Orthorhombic PtRh2Al6 from first principles

PtRh2Al6 was built from PtCu2Al6 (Pmmm; itself made from Al2Cu by substitution) by replacing Cu by Rh.

We optimised the atoms and lattice with plane-wave PBEsol in VASP, keeping the symmetry. For comparison we relaxed it with the machine-learned potential MACE-MPA-0.

Computing times, on virtual CPUs of a shared server
Method | k-points | One run
PBEsol (VASP) | 11×8×3 | 2.6 min on 2 CPUs
MACE-MPA-0 | n/a | under 1 s on 1 CPU
One run is the wall time to compute the 9-atom cell from scratch, at fixed geometry with those k-points, plus any analysis of its bands, orbitals and charges, which differs between methods.

A machine-learned potential finds that this structure, once disturbed, distorts and gains at least 12 meV per atom. The density of states is a broadened average over interpolated bands, and can be 20% or more from the value at the Fermi level itself.

data_PtRh2Al6
_symmetry_space_group_name_H-M 'Pmmm'
_symmetry_Int_Tables_number 47
_cell_length_a 2.792
_cell_length_b 4.254
_cell_length_c 12.779
_cell_angle_alpha 90
_cell_angle_beta 90
_cell_angle_gamma 90
loop_
_atom_site_label
_atom_site_fract_x
_atom_site_fract_y
_atom_site_fract_z
Al1 0.5 0.5 0.1707
Al2 0.5 0 0
Al3 0.5 0 0.3285
Al4 0.5 0.5 0.5
Rh1 0 0 0.1643
Pt1 0 0 0.5

Property | Method and value
Formation energy (eV/atom) | PBEsol gives −0.651, MACE-MPA-0 gives −0.679
Volume per atom (Å³) | PBEsol gives 16.86, MACE-MPA-0 gives 17.11
Bulk modulus (GPa) | MACE-MPA-0 gives 137
Density of states at E_F (states/eV per atom) | PBEsol gives 0.43

It has no band gap in PBEsol, and the states at the Fermi level are mainly Rh d and Pt d.

At 0 K, MACE-MPA-0 finds it unstable, with imaginary vibration in a supercell of 72 atoms (down to 76i cm⁻¹).